Computed properties of In4AsSb3 (C2/m)

The starting structure is that of InSb (Fm-3m), with 1/4 of the Sb replaced by As in one ordered arrangement.

How was it computed?
We optimised the atoms and lattice with plane-wave r2SCAN in our DFT code, keeping the symmetry. For comparison we relaxed it with PBEsol (our DFT code) and the machine-learned potential PET-OMat-S.

Computing times, on virtual CPUs of a shared Intel Xeon server
Method | k-points | One run
r2SCAN (our DFT code) | 9×9×5 | 3.5 min on 1 CPU
r2SCAN (VASP) | 9×9×5 | not given
PBEsol (our DFT code) | 9×9×5 | 1.9 min on 1 CPU
r2SCAN+D3(BJ)-ATM (our DFT code) | 9×9×5 | 1.9 min on 1 CPU
HSE06 (our DFT code) | 9×9×5 | 79 s on 12 CPUs
PET-OMat-S | n/a | under 1 s on 1 CPU
One run is the wall time to compute the 8-atom cell from scratch, at fixed geometry with those k-points, plus any analysis of its bands, orbitals and charges, which differs between methods.

The density of states is a broadened average over interpolated bands, and can be 20% or more from the value at the Fermi level itself.

Where are the atoms?
data_In4AsSb3
_symmetry_space_group_name_H-M 'C2/m'
_symmetry_Int_Tables_number 12
_cell_length_a 14.217
_cell_length_b 4.193
_cell_length_c 7.337
_cell_angle_alpha 90
_cell_angle_beta 100.32
_cell_angle_gamma 90
loop_
_atom_site_label
_atom_site_fract_x
_atom_site_fract_y
_atom_site_fract_z
As1 0 0.5 0.5
In1 0.1147 0 0.3879
In2 0.3771 0 0.143
Sb1 0 0 0
Sb2 0.2529 0 0.7469

What does the calculation predict?
Property | r2SCAN | PBEsol | PET-OMat-S
Formation energy (eV/atom) | −0.069 | −0.006 | 0.019
Volume per atom (Å³) | 26.89 | 26.22 | 27.53
Bulk modulus (GPa) | n/a | 59 | 46
Density of states at E_F (states/eV per atom) | 0.56 | 0.58 | n/a
Shear modulus (GPa) | n/a | 19 | 12
Debye temperature from elasticity (K) | n/a | 183 | 150
Highest phonon at Γ (cm⁻¹) | n/a | 140 | 118

It has no band gap in r2SCAN. It has none in HSE06 either.

What is known of its stability?
At 0 K, PBEsol finds no imaginary vibration at the zone centre, though PET-OMat-S finds a vibration that is very soft or unstable.